Computed properties of SnTi2CGe2 (P3m1)

SnTi2CGe2 was derived from SnSi2CGe2 (P3m1; itself made from SiGe by substitution) by replacing Si by Ti.

Structure relaxed by rev-vdW-DF2 in the program Quantum ESPRESSO.

Computing times, on virtual CPUs of a shared server
Method | k-points | One run
rev-vdW-DF2 (Quantum ESPRESSO) | 11×11×3 | 5.9 min on 8 CPUs
r2SCAN+rVV10 (VASP) | 11×11×3 | not given
One run is the wall time to compute the 6-atom cell from scratch, at fixed geometry with those k-points, plus any analysis of its bands, orbitals and charges, which differs between methods.

A machine-learned potential finds that this structure, once disturbed, distorts and gains at least 252 meV per atom. The density of states is a broadened average over interpolated bands, and can be 20% or more from the value at the Fermi level itself. The formation energy's elemental references include diamond-cubic C.

Property | rev-vdW-DF2
Formation energy (eV/atom) | 0.152
Volume per atom (Å³) | 18.92
Density of states at E_F (states/eV per atom) | 0.56

It has no band gap in rev-vdW-DF2, and the states at the Fermi level are mainly Ti d and Ge p.

In rev-vdW-DF2 it is unstable against its elements.

The crystal is trigonal (P3m1). Its primitive cell in POSCAR format:
SnTi2CGe2
1.0
3.1373 0 0
-1.5686 2.717 0
0 0 13.3185
C Ti Ge Sn
1 2 2 1
Direct
0.3333 0.6667 0.4009
0 0 0.9899
0.6667 0.3333 0.3444
0.6667 0.3333 0.1459
0 0 0.7978
0.3333 0.6667 0.5711